Relaxed structures: GaVO4

In GaVO4, every Ga atom was replaced by Al or In. Each began in the structure of GaVO4, and the atoms and the lattice relaxed within its symmetry.

InVO4 (P-421m), unstable to distortion according to a learned potential, relaxed in PBEsol (VASP):
{"group": "P-42_1m", "cell": {"a": 4.818, "c": 5.838}, "sites": [["In", "2a", 0, 0, 0], ["O", "4e", 0.1838, 0.3162, 0.1766], ["O", "4e", 0.2086, 0.2914, 0.6087], ["V", "2c", 0, 0.5, 0.4346]]}

InVO4 (P-421m), held on the lattice of GaVO4, relaxed in PBEsol (VASP):
{"group": "P-42_1m", "cell": {"a": 4.581, "c": 5.758}, "sites": [["In", "2a", 0, 0, 0], ["O", "4e", 0.1936, 0.3064, 0.191], ["O", "4e", 0.2139, 0.2861, 0.6257], ["V", "2c", 0, 0.5, 0.4451]]}
